Computed properties of InB4P5 (Cm)

This crystal was derived from AlB4P5 (Cm; itself made from BP by substitution) by replacing Al by In.

PBE: plane-wave DFT (VASP), gave the structure
PET-OMAD-S: machine-learned potential, relaxed for itself

Computing times, on virtual CPUs of a shared server
Method | k-points | One run
PBE (VASP) | 10×10×10 | 3.8 min on 4 CPUs
PET-OMAD-S | n/a | under 1 s on 1 CPU
One run is the wall time to compute the 10-atom cell from scratch, at fixed geometry with those k-points, plus any analysis of its bands, orbitals and charges, which differs between methods.

The density of states is a broadened average over interpolated bands, and can be 20% or more from the value at the Fermi level itself. The formation energy's elemental references include orthorhombic P.

Property | Method and value
Formation energy (eV/atom) | PBE gives −0.150, PET-OMAD-S gives −0.194
Volume per atom (Å³) | PBE gives 13.95, PET-OMAD-S gives 13.59
Bulk modulus (GPa) | PET-OMAD-S gives 133
Density of states at E_F (states/eV per atom) | PBE gives 0.06

It has no band gap in PBE. The tight-binding model GFN1-xTB disagrees on the band gap, giving 0.44 eV.

At 0 K, PET-OMAD-S finds no imaginary vibration in a supercell of 80 atoms.

The crystal is monoclinic (Cm). Its primitive cell in extended XYZ format, in Å:
10
Lattice="0 -3.3507 0 5.6266 -1.6754 0.0412 1.5874 1.6754 7.4099" pbc="T T T"
B 5.644 -1.675 0.237
B 4.725 -1.675 6.01
B 5.03 -3.351 2.93
B 2.604 -1.675 1.287
In 2.048 0 4.417
P 5.256 -1.675 4.047
P 3.175 -3.351 2.227
P 0.539 -1.675 1.207
P 5.291 0 7.013
P 2.767 -1.675 6.039